Relaxed structures: Hf4PdGa

In Hf4PdGa, one Pd atom in 4 was replaced by Ag, In or Au. All runs used one cell of 24 atoms, in which the atoms and the lattice relaxed.

Hf4PdGa (P4/mcc), relaxed in r2SCAN:
{"group": "P4/mcc", "cell": {"a": 6.645, "c": 5.32}, "sites": [["Ga", "2c", 0.5, 0.5, 0.25], ["Hf", "8m", 0.1567, 0.3433, 0], ["Pd", "2a", 0, 0, 0.25]]}

Hf4PdGa (P4/mcc), relaxed in PBEsol:
{"group": "P4/mcc", "cell": {"a": 6.601, "c": 5.267}, "sites": [["Ga", "2c", 0.5, 0.5, 0.25], ["Hf", "8m", 0.156, 0.3431, 0], ["Pd", "2a", 0, 0, 0.25]]}

Hf4PdGa (P4/mcc), relaxed in r2SCAN+D3(BJ)-ATM:
{"group": "P4/mcc", "cell": {"a": 6.625, "c": 5.304}, "sites": [["Ga", "2c", 0.5, 0.5, 0.25], ["Hf", "8m", 0.1567, 0.3435, 0], ["Pd", "2a", 0, 0, 0.25]]}

Ag substituting for Pd in Hf4PdGa (P4/mcc), 1 in 4, relaxed in r2SCAN:
{"group": "I422", "cell": {"a": 9.435, "c": 10.619}, "sites": [["Ag", "2b", 0, 0, 0.5], ["Ga", "4c", 0, 0.5, 0], ["Ga", "4d", 0, 0.5, 0.25], ["Hf", "16k", 0.093, 0.2497, 0.1253], ["Hf", "16k", 0.0953, 0.2527, 0.6258], ["Pd", "2a", 0, 0, 0], ["Pd", "4e", 0, 0, 0.2497]]}

Ag substituting for Pd in Hf4PdGa (P4/mcc), 1 in 4, relaxed in PBEsol:
{"group": "I422", "cell": {"a": 9.372, "c": 10.508}, "sites": [["Ag", "2b", 0, 0, 0.5], ["Ga", "4c", 0, 0.5, 0], ["Ga", "4d", 0, 0.5, 0.25], ["Hf", "16k", 0.0932, 0.2492, 0.1252], ["Hf", "16k", 0.0956, 0.2522, 0.6258], ["Pd", "2a", 0, 0, 0], ["Pd", "4e", 0, 0, 0.2498]]}

In substituting for Pd in Hf4PdGa (P4/mcc), 1 in 4, relaxed in r2SCAN:
{"group": "I422", "cell": {"a": 9.477, "c": 10.636}, "sites": [["Ga", "4c", 0, 0.5, 0], ["Ga", "4d", 0, 0.5, 0.25], ["Hf", "16k", 0.0925, 0.25, 0.1258], ["Hf", "16k", 0.0973, 0.2551, 0.6257], ["In", "2b", 0, 0, 0.5], ["Pd", "2a", 0, 0, 0], ["Pd", "4e", 0, 0, 0.2462]]}

In substituting for Pd in Hf4PdGa (P4/mcc), 1 in 4, relaxed in PBEsol:
{"group": "I422", "cell": {"a": 9.416, "c": 10.521}, "sites": [["Ga", "4c", 0, 0.5, 0], ["Ga", "4d", 0, 0.5, 0.25], ["Hf", "16k", 0.0924, 0.2494, 0.126], ["Hf", "16k", 0.0979, 0.255, 0.6258], ["In", "2b", 0, 0, 0.5], ["Pd", "2a", 0, 0, 0], ["Pd", "4e", 0, 0, 0.2469]]}

Au substituting for Pd in Hf4PdGa (P4/mcc), 1 in 4, relaxed in r2SCAN:
{"group": "I422", "cell": {"a": 9.424, "c": 10.647}, "sites": [["Au", "2b", 0, 0, 0.5], ["Ga", "4c", 0, 0.5, 0], ["Ga", "4d", 0, 0.5, 0.25], ["Hf", "16k", 0.0925, 0.2496, 0.1253], ["Hf", "16k", 0.0951, 0.2518, 0.6252], ["Pd", "2a", 0, 0, 0], ["Pd", "4e", 0, 0, 0.2483]]}

Au substituting for Pd in Hf4PdGa (P4/mcc), 1 in 4, relaxed in PBEsol:
{"group": "I422", "cell": {"a": 9.361, "c": 10.54}, "sites": [["Au", "2b", 0, 0, 0.5], ["Ga", "4c", 0, 0.5, 0], ["Ga", "4d", 0, 0.5, 0.25], ["Hf", "16k", 0.0927, 0.2492, 0.1253], ["Hf", "16k", 0.0955, 0.2516, 0.6254], ["Pd", "2a", 0, 0, 0], ["Pd", "4e", 0, 0, 0.2485]]}

Au substituting for Pd in Hf4PdGa (P4/mcc), 1 in 4, relaxed in r2SCAN+D3(BJ)-ATM:
{"group": "I422", "cell": {"a": 9.395, "c": 10.617}, "sites": [["Au", "2b", 0, 0, 0.5], ["Ga", "4c", 0, 0.5, 0], ["Ga", "4d", 0, 0.5, 0.25], ["Hf", "16k", 0.0926, 0.2498, 0.1253], ["Hf", "16k", 0.0952, 0.2519, 0.6252], ["Pd", "2a", 0, 0, 0], ["Pd", "4e", 0, 0, 0.2483]]}
